Relaxed structures: La2NiGa10

Films of La2NiGa10 with (101) faces were cut to different thicknesses. Each has the bulk's composition, and bare surfaces. The in-plane lattice was held at the bulk's, and all atoms relaxed.

The (101) surface of La2NiGa10 (I4/mmm), 4.2 Å film, relaxed in r2SCAN:
13
Lattice="4.3439 0 0 -2.172 13.2217 0 0 0 16.8364" pbc="T T F"
Ga 2.172 2.456 6.717
Ga 0 0.971 6.811
Ga 0 6.26 7.004
Ga 2.172 4.988 7.137
La 2.172 8.303 7.909
Ga 0 11.25 8.284
Ni 2.172 12.512 8.418
Ga 2.172 0.553 8.553
La 0 3.5 8.927
Ga 0 6.815 9.7
Ga 2.172 5.543 9.833
Ga 2.172 10.832 10.026
Ga 0 9.347 10.119

The (101) surface of La2NiGa10 (I4/mmm), 4.2 Å film, relaxed in PBEsol:
13
Lattice="4.3073 0 0 -2.1536 13.1511 0 0 0 16.8364" pbc="T T F"
Ga 2.154 2.45 6.725
Ga 0 0.956 6.804
Ga 0 6.269 7.017
Ga 2.154 4.985 7.146
La 2.154 8.283 7.956
Ga 0 11.177 8.237
Ni 2.154 12.446 8.418
Ga 2.154 0.563 8.599
La 0 3.457 8.88
Ga 0 6.755 9.69
Ga 2.154 5.471 9.819
Ga 2.154 10.784 10.033
Ga 0 9.289 10.112

The (101) surface of La2NiGa10 (I4/mmm), 8.5 Å film, relaxed in r2SCAN:
26
Lattice="4.3439 0 0 -2.172 13.2217 0 0 0 21.0854" pbc="T T F"
Ga 2.172 2.258 6.539
Ga 0 0.816 6.668
Ga 2.172 4.804 6.981
Ga 0 6.232 7.081
La 2.172 8.739 7.872
Ga 0 11.263 8.046
Ni 2.172 12.49 8.455
Ga 2.172 0.57 8.625
La 0 3.097 9.044
Ga 2.172 5.67 9.395
Ga 0 7.053 9.643
Ga 0 9.47 10.097
Ga 2.172 10.896 10.329
Ga 0 0.197 10.757
Ga 2.172 1.623 10.988
Ga 2.172 4.041 11.443
Ga 0 5.424 11.691
La 2.172 7.996 12.041
Ga 0 10.524 12.461
Ni 2.172 11.825 12.63
Ga 0 13.052 13.04
La 0 2.354 13.214
Ga 2.172 4.861 14.004
Ga 0 6.289 14.104
Ga 2.172 10.278 14.417
Ga 0 8.836 14.546

The (101) surface of La2NiGa10 (I4/mmm), 8.5 Å film, relaxed in PBEsol:
26
Lattice="4.3073 0 0 -2.1536 13.1511 0 0 0 21.0854" pbc="T T F"
Ga 2.154 2.25 6.561
Ga 0 0.799 6.686
Ga 2.154 4.777 6.991
Ga 0 6.22 7.114
La 2.154 8.683 7.92
Ga 0 11.181 8.061
Ni 2.154 12.409 8.469
Ga 2.154 0.567 8.637
La 0 3.077 9.057
Ga 2.154 5.63 9.397
Ga 0 7.01 9.655
Ga 0 9.409 10.104
Ga 2.154 10.828 10.338
Ga 0 0.206 10.748
Ga 2.154 1.625 10.981
Ga 2.154 4.024 11.431
Ga 0 5.405 11.689
La 2.154 7.957 12.028
Ga 0 10.468 12.448
Ni 2.154 11.777 12.616
Ga 0 13.005 13.025
La 0 2.351 13.166
Ga 2.154 4.814 13.972
Ga 0 6.257 14.094
Ga 2.154 10.235 14.399
Ga 0 8.785 14.525

The (101) surface of La2NiGa10 (I4/mmm), 12.7 Å film, relaxed in r2SCAN:
39
Lattice="4.3439 0 0 -2.172 13.2217 0 0 0 25.3345" pbc="T T F"
Ga 2.172 2.199 6.517
Ga 0 0.767 6.654
Ga 2.172 4.727 6.955
Ga 0 6.167 7.094
La 2.172 8.791 7.875
Ga 0 11.236 7.964
Ni 2.172 12.463 8.45
Ga 2.172 0.531 8.611
La 0 3.047 9.05
Ga 2.172 5.684 9.341
Ga 0 7.076 9.614
Ga 0 9.492 10.067
Ga 2.172 10.882 10.317
Ga 0 0.17 10.726
Ga 2.172 1.599 10.97
Ga 2.172 4.018 11.353
Ga 0 5.392 11.591
La 2.172 8.08 12.05
Ga 0 10.55 12.442
Ni 2.172 11.803 12.667
Ga 0 13.056 12.893
La 0 2.304 13.284
Ga 2.172 4.992 13.744
Ga 0 6.366 13.982
Ga 0 8.786 14.364
Ga 2.172 10.215 14.608
Ga 2.172 12.724 15.018
Ga 2.172 0.892 15.268
Ga 2.172 3.308 15.72
Ga 0 4.701 15.993
La 2.172 7.337 16.284
Ga 0 9.853 16.724
Ni 2.172 11.143 16.884
Ga 0 12.37 17.37
La 0 1.593 17.46
Ga 2.172 4.218 18.241
Ga 0 5.657 18.379
Ga 2.172 9.618 18.68
Ga 0 8.185 18.817

The (101) surface of La2NiGa10 (I4/mmm), 12.7 Å film, relaxed in PBEsol:
39
Lattice="4.3073 0 0 -2.1536 13.1511 0 0 0 25.3345" pbc="T T F"
Ga 2.154 2.185 6.559
Ga 0 0.748 6.692
Ga 2.154 4.697 6.98
Ga 0 6.153 7.14
La 2.154 8.718 7.942
Ga 0 11.151 7.999
Ni 2.154 12.376 8.482
Ga 2.154 0.524 8.645
La 0 3.025 9.085
Ga 2.154 5.642 9.357
Ga 0 7.033 9.646
Ga 0 9.43 10.09
Ga 2.154 10.812 10.342
Ga 0 0.174 10.74
Ga 2.154 1.596 10.984
Ga 2.154 3.993 11.355
Ga 0 5.366 11.603
La 2.154 8.019 12.06
Ga 0 10.485 12.445
Ni 2.154 11.74 12.667
Ga 0 12.995 12.89
La 0 2.31 13.275
Ga 2.154 4.963 13.731
Ga 0 6.335 13.98
Ga 0 8.733 14.35
Ga 2.154 10.155 14.594
Ga 2.154 12.668 14.992
Ga 2.154 0.899 15.244
Ga 2.154 3.296 15.689
Ga 0 4.687 15.977
La 2.154 7.304 16.249
Ga 0 9.805 16.69
Ni 2.154 11.104 16.853
Ga 0 12.329 17.335
La 0 1.611 17.393
Ga 2.154 4.176 18.195
Ga 0 5.632 18.354
Ga 2.154 9.581 18.643
Ga 0 8.144 18.775
